Crystal record: MgCd2C3N6 (C2/m)

MgCd2C3N6 was built from CaCN2 (R-3m) by replacing Ca by Mg, then replacing 66.7% of the Mg by Cd in an ordered pattern.

We optimised the atoms and lattice with plane-wave PBEsol in VASP, keeping the symmetry. We then ran the hybrid HSE06 (VASP) on the result. For comparison we relaxed it with the machine-learned potential PET-MAD-S 1.6.

Computing times, on virtual CPUs of a shared Intel Xeon server
Method | k-points | One run
PBEsol (VASP) | 6×6×6 | 3.1 min on 1 CPU
HSE06 (VASP) | 3×3×3 | 2.5 min on 6 CPUs
PET-MAD-S 1.6 | n/a | under 1 s on 1 CPU
One run is the wall time to compute the 12-atom cell from scratch, at fixed geometry with those k-points, plus any analysis of its bands, orbitals and charges, which differs between methods.

The formation energy's elemental references include diamond-cubic C.

The crystal is monoclinic (C2/m). Its primitive cell in fractional coordinates:
a, b, c = 5.195, 5.956, 5.956 Å; α, β, γ = 119.99°, 100.9°, 100.9°
C 0.5 0.8246 0.1754
C 0.5 0.1667 0.8333
C 0.5 0.5087 0.4913
N 0.2436 0.747 0.1002
N 0.2449 0.0598 0.7264
N 0.2436 0.4336 0.4136
N 0.7564 0.8998 0.253
N 0.7551 0.2736 0.9402
N 0.7564 0.5864 0.5664
Cd 0 0.9999 0.0001
Cd 0 0.3335 0.6665
Mg 0 0.6667 0.3333

Mg has 6 N at 2.20 Å; Cd has 6 N at 2.36 to 2.37 Å.

At 0 K, PBEsol finds no imaginary vibration at the zone centre. Its PBEsol energy of mixing from MgCN2 and CdCN2 in the R-3m structure is +3 meV/atom.

Band gap (eV): PBEsol gives 2.43, HSE06 gives 3.78
Formation energy (eV/atom): PBEsol gives −0.199, PET-MAD-S 1.6 gives −0.319
Volume per atom (Å³): PBEsol gives 12.31, PET-MAD-S 1.6 gives 12.38
Mean static permittivity: PBEsol gives 10.9
Bulk modulus (GPa): PBEsol gives 99, PET-MAD-S 1.6 gives 95
Harmonic-mean hole mass (m_e): PBEsol gives 0.87

In PBEsol the gap is indirect; the valence edge is mainly N p; the conduction edge is mainly N s and Cd s.